Relaxed structures: InCu3Ga4O8

One point defect at a time was put into InCu3Ga4O8: Cu vacancy (site 1 of 3); Cu vacancy (site 2 of 3); In-on-Ga antisite (site 1 of 2). The perfect cell has 32 atoms. Its lattice was held, and the atoms relaxed.

InCu3Ga4O8 (Pmm2), relaxed in r2SCAN+D3(BJ):
{"group": "Pmm2", "cell": {"a": 2.947, "b": 11.903, "c": 5.13}, "sites": [["Cu", "1a", 0, 0, 0.6512], ["Cu", "1b", 0, 0.5, 0.3338], ["Cu", "1c", 0.5, 0, 0.1815], ["Ga", "2g", 0, 0.2365, 0.9988], ["Ga", "2h", 0.5, 0.2429, 0.4982], ["In", "1d", 0.5, 0.5, 0.8413], ["O", "2g", 0, 0.1545, 0.6582], ["O", "2g", 0, 0.3347, 0.3326], ["O", "2h", 0.5, 0.1556, 0.1728], ["O", "2h", 0.5, 0.3164, 0.8354]]}

A neutral Cu vacancy (site 1 of 3) in InCu3Ga4O8 (Pmm2), 32-atom cell, relaxed in r2SCAN:
{"group": "Amm2", "cell": {"a": 11.924, "b": 5.918, "c": 10.311}, "sites": [["Cu", "2a", 0, 0, 0.6738], ["Cu", "2b", 0.5, 0, 0.3357], ["Cu", "2b", 0.5, 0, 0.8309], ["Cu", "4d", 0, 0.2482, 0.408], ["Ga", "4c", 0.2327, 0, 0.005], ["Ga", "4c", 0.2379, 0, 0.4994], ["Ga", "8f", 0.2412, 0.2477, 0.2493], ["In", "4e", 0.5, 0.2484, 0.0834], ["O", "4c", 0.1549, 0, 0.6695], ["O", "4c", 0.1614, 0, 0.1729], ["O", "4c", 0.3367, 0, 0.8318], ["O", "4c", 0.3401, 0, 0.3357], ["O", "8f", 0.1561, 0.2499, 0.4139], ["O", "8f", 0.32, 0.2466, 0.5799]]}

A neutral Cu vacancy (site 1 of 3) in InCu3Ga4O8 (Pmm2), 32-atom cell, relaxed in PBEsol:
{"group": "Amm2", "cell": {"a": 11.901, "b": 5.929, "c": 10.321}, "sites": [["Cu", "2a", 0, 0, 0.6751], ["Cu", "2b", 0.5, 0, 0.336], ["Cu", "2b", 0.5, 0, 0.8312], ["Cu", "4d", 0, 0.2494, 0.407], ["Ga", "4c", 0.2326, 0, 0.0048], ["Ga", "4c", 0.2373, 0, 0.4991], ["Ga", "8f", 0.2415, 0.2475, 0.2493], ["In", "4e", 0.5, 0.2481, 0.0848], ["O", "4c", 0.1545, 0, 0.6696], ["O", "4c", 0.1611, 0, 0.173], ["O", "4c", 0.3374, 0, 0.8321], ["O", "4c", 0.3407, 0, 0.3358], ["O", "8f", 0.1554, 0.25, 0.9137], ["O", "8f", 0.3202, 0.2462, 0.5795]]}

A neutral Cu vacancy (site 1 of 3) in InCu3Ga4O8 (Pmm2), 32-atom cell, relaxed in r2SCAN+D3(BJ):
{"group": "Amm2", "cell": {"a": 11.903, "b": 5.895, "c": 10.261}, "sites": [["Cu", "2a", 0, 0, 0.6734], ["Cu", "2b", 0.5, 0, 0.3355], ["Cu", "2b", 0.5, 0, 0.8312], ["Cu", "4d", 0, 0.2478, 0.408], ["Ga", "4c", 0.2326, 0, 0.0049], ["Ga", "4c", 0.2379, 0, 0.4994], ["Ga", "8f", 0.2411, 0.2475, 0.2493], ["In", "4e", 0.5, 0.2485, 0.0832], ["O", "4c", 0.1548, 0, 0.6694], ["O", "4c", 0.1605, 0, 0.1728], ["O", "4c", 0.3368, 0, 0.8321], ["O", "4c", 0.3401, 0, 0.3356], ["O", "8f", 0.1559, 0.2498, 0.4139], ["O", "8f", 0.3202, 0.2469, 0.5801]]}

A neutral Cu vacancy (site 2 of 3) in InCu3Ga4O8 (Pmm2), 32-atom cell, relaxed in r2SCAN:
{"group": "Amm2", "cell": {"a": 11.924, "b": 5.918, "c": 10.311}, "sites": [["Cu", "2a", 0, 0, 0.1745], ["Cu", "2a", 0, 0, 0.6754], ["Cu", "2b", 0.5, 0, 0.8224], ["Cu", "4d", 0, 0.2394, 0.9166], ["Ga", "4c", 0.236, 0, 0.0062], ["Ga", "4c", 0.2369, 0, 0.5033], ["Ga", "8f", 0.2457, 0.2467, 0.2556], ["In", "4e", 0.5, 0.236, 0.5288], ["O", "4c", 0.1539, 0, 0.1727], ["O", "4c", 0.1566, 0, 0.6729], ["O", "4c", 0.3237, 0, 0.3419], ["O", "4c", 0.3375, 0, 0.8314], ["O", "8f", 0.1549, 0.2439, 0.9194], ["O", "8f", 0.3222, 0.2454, 0.0867]]}

A neutral Cu vacancy (site 2 of 3) in InCu3Ga4O8 (Pmm2), 32-atom cell, relaxed in PBEsol:
{"group": "Amm2", "cell": {"a": 11.901, "b": 5.929, "c": 10.321}, "sites": [["Cu", "2a", 0, 0, 0.1748], ["Cu", "2a", 0, 0, 0.6764], ["Cu", "2b", 0.5, 0, 0.8213], ["Cu", "4d", 0, 0.2377, 0.9165], ["Ga", "4c", 0.2361, 0, 0.0067], ["Ga", "4c", 0.2367, 0, 0.5038], ["Ga", "8f", 0.2459, 0.2465, 0.256], ["In", "4e", 0.5, 0.2342, 0.5238], ["O", "4c", 0.1538, 0, 0.1731], ["O", "4c", 0.1563, 0, 0.6735], ["O", "4c", 0.3247, 0, 0.3428], ["O", "4c", 0.3387, 0, 0.8314], ["O", "8f", 0.1546, 0.2437, 0.9196], ["O", "8f", 0.3232, 0.2456, 0.087]]}

A neutral Cu vacancy (site 2 of 3) in InCu3Ga4O8 (Pmm2), 32-atom cell, relaxed in r2SCAN+D3(BJ):
{"group": "Amm2", "cell": {"a": 11.903, "b": 5.895, "c": 10.261}, "sites": [["Cu", "2a", 0, 0, 0.1746], ["Cu", "2a", 0, 0, 0.6752], ["Cu", "2b", 0.5, 0, 0.821], ["Cu", "4d", 0, 0.2402, 0.9168], ["Ga", "4c", 0.2362, 0, 0.0061], ["Ga", "4c", 0.2372, 0, 0.5035], ["Ga", "8f", 0.2458, 0.2466, 0.2557], ["In", "4e", 0.5, 0.236, 0.528], ["O", "4c", 0.1539, 0, 0.1729], ["O", "4c", 0.1565, 0, 0.673], ["O", "4c", 0.3248, 0, 0.3421], ["O", "4c", 0.3377, 0, 0.8316], ["O", "8f", 0.1549, 0.2443, 0.9194], ["O", "8f", 0.3227, 0.2454, 0.0869]]}

A neutral In-on-Ga antisite (site 1 of 2) in InCu3Ga4O8 (Pmm2), 32-atom cell, relaxed in r2SCAN:
32
Lattice="5.9184 0 0 -2.9592 0 -5.1553 0 11.9239 0" pbc="T T T"
In 2.959 9.124 -5.152
O -1.478 1.872 -4.259
O 1.478 1.872 -4.259
Cu -1.422 0.028 -4.191
Cu 1.422 0.028 -4.191
O -1.369 10.109 -4.222
O 1.369 10.109 -4.222
O 0 3.989 -3.43
O 2.959 3.981 -3.433
Cu 2.959 5.933 -3.402
Cu 0 5.954 -3.428
O 0 7.91 -3.444
O 2.959 7.883 -3.364
Ga -1.48 2.9 -2.582
Ga 1.48 2.9 -2.582
Ga -1.475 9.015 -2.6
Ga 1.475 9.015 -2.6
O 0 10.105 -1.867
Cu 0 0.017 -1.846
Cu 2.959 0.011 -1.817
O 2.959 1.85 -1.76
O 0 1.851 -1.76
O 2.959 10.099 -1.796
O 1.575 8.111 -0.914
O 4.343 8.111 -0.914
O 1.477 3.763 -0.845
O 4.441 3.763 -0.845
In 1.482 5.941 -0.783
In 4.437 5.941 -0.783
Ga 0 2.813 -0.004
Ga 2.959 2.825 -0.004
Ga 2.959 9.113 -0.032

A neutral In-on-Ga antisite (site 1 of 2) in InCu3Ga4O8 (Pmm2), 32-atom cell, relaxed in PBEsol:
32
Lattice="5.9292 0 0 -2.9646 0 -5.1605 0 11.9008 0" pbc="T T T"
In -2.965 9.113 -5.16
O -1.48 1.862 -4.261
O 1.48 1.862 -4.261
Cu -1.423 0.029 -4.184
Cu 1.423 0.029 -4.184
O -1.372 10.097 -4.227
O 1.372 10.097 -4.227
O 0 7.886 -3.451
O 0 3.991 -3.434
O 2.965 3.982 -3.437
Cu 0 5.942 -3.431
Cu 2.965 5.92 -3.407
O 2.965 7.857 -3.372
Ga -1.482 2.898 -2.585
Ga 1.482 2.898 -2.585
Ga -1.477 8.993 -2.607
Ga 1.477 8.993 -2.607
Cu 0 0.018 -1.859
O 0 10.091 -1.874
Cu 2.965 0.01 -1.831
O 0 1.843 -1.763
O 2.965 1.841 -1.763
O 2.965 10.084 -1.804
O 1.578 8.093 -0.915
O 4.352 8.093 -0.915
O 1.48 3.756 -0.843
O 4.449 3.756 -0.843
In 1.483 5.929 -0.767
In 4.446 5.929 -0.767
Ga 0 2.803 -0.003
Ga 2.965 2.815 -0.003
Ga 2.965 9.101 -0.037

A neutral In-on-Ga antisite (site 1 of 2) in InCu3Ga4O8 (Pmm2), 32-atom cell, relaxed in r2SCAN+D3(BJ):
32
Lattice="5.8948 0 0 -2.9474 0 -5.1304 0 11.9033 0" pbc="T T T"
In 2.947 9.108 -5.127
Cu -1.419 0.029 -4.175
Cu 1.419 0.029 -4.175
O -1.472 1.867 -4.238
O 1.472 1.867 -4.238
O -1.363 10.094 -4.202
O 1.363 10.094 -4.202
O 0 3.984 -3.414
O 2.947 3.976 -3.416
Cu 0 5.943 -3.411
Cu 2.947 5.921 -3.385
O 0 7.895 -3.43
O 2.947 7.866 -3.349
Ga -1.474 2.896 -2.569
Ga 1.474 2.896 -2.569
Ga -1.469 8.999 -2.588
Ga 1.469 8.999 -2.588
O 0 10.09 -1.859
Cu 0 0.017 -1.831
Cu 2.947 0.01 -1.804
O 2.947 10.082 -1.787
O 0 1.846 -1.749
O 2.947 1.845 -1.749
O 1.569 8.092 -0.91
O 4.326 8.092 -0.91
O 1.472 3.76 -0.84
O 4.423 3.76 -0.84
In 1.475 5.93 -0.782
In 4.419 5.93 -0.782
Ga 0 2.81 -0.002
Ga 2.947 2.821 -0.002
Ga 2.947 9.096 -0.032
